Relaxed structures: Ag3AuTe2

In Ag3AuTe2, every Ag atom was replaced by Li, Na or Cu. Each began in the structure of Ag3AuTe2, and the atoms and the lattice relaxed within its symmetry.

Ag3AuTe2 (I4132), relaxed in r2SCAN (VASP):
{"group": "I4_132", "cell": {"a": 10.463}, "sites": [["Ag", "24f", 0, 0.25, 0.3576], ["Au", "8a", 0.125, 0.125, 0.125], ["Te", "16e", 0.0204, 0.4796, 0.5204]]}

Ag3AuTe2 (I4132), relaxed in PBEsol (VASP):
{"group": "I4_132", "cell": {"a": 10.236}, "sites": [["Ag", "24f", 0, 0.25, 0.3573], ["Au", "8a", 0.125, 0.125, 0.125], ["Te", "16e", 0.0239, 0.4761, 0.5239]]}

Li3AuTe2 (I4132), relaxed in PBEsol (VASP):
{"group": "I4_132", "cell": {"a": 10.204}, "sites": [["Au", "8a", 0.125, 0.125, 0.125], ["Li", "24f", 0, 0.25, 0.3631], ["Te", "16e", 0.0214, 0.4786, 0.5214]]}

Na3AuTe2 (I4132), relaxed in PBEsol (VASP):
{"group": "I4_132", "cell": {"a": 11.283}, "sites": [["Au", "8a", 0.125, 0.125, 0.125], ["Na", "24f", 0, 0.25, 0.366], ["Te", "16e", 0.008, 0.492, 0.508]]}

Cu3AuTe2 (I4132), unstable to distortion according to a learned potential, relaxed in PBEsol (VASP):
{"group": "I4_132", "cell": {"a": 9.617}, "sites": [["Au", "8a", 0.125, 0.125, 0.125], ["Cu", "24f", 0, 0.25, 0.3559], ["Te", "16e", 0.0299, 0.4701, 0.5299]]}

Na3AuTe2 (I4132), held on the lattice of Ag3AuTe2, relaxed in r2SCAN (VASP):
{"group": "I4_132", "cell": {"a": 10.459}, "sites": [["Au", "8a", 0.125, 0.125, 0.125], ["Na", "24f", 0, 0.25, 0.3632], ["Te", "16e", 0.0191, 0.4809, 0.5191]]}

Na3AuTe2 (I4132), held on the lattice of Ag3AuTe2, relaxed in PBEsol (VASP):
{"group": "I4_132", "cell": {"a": 10.237}, "sites": [["Au", "8a", 0.125, 0.125, 0.125], ["Na", "24f", 0, 0.25, 0.3608], ["Te", "16e", 0.0229, 0.4771, 0.5229]]}
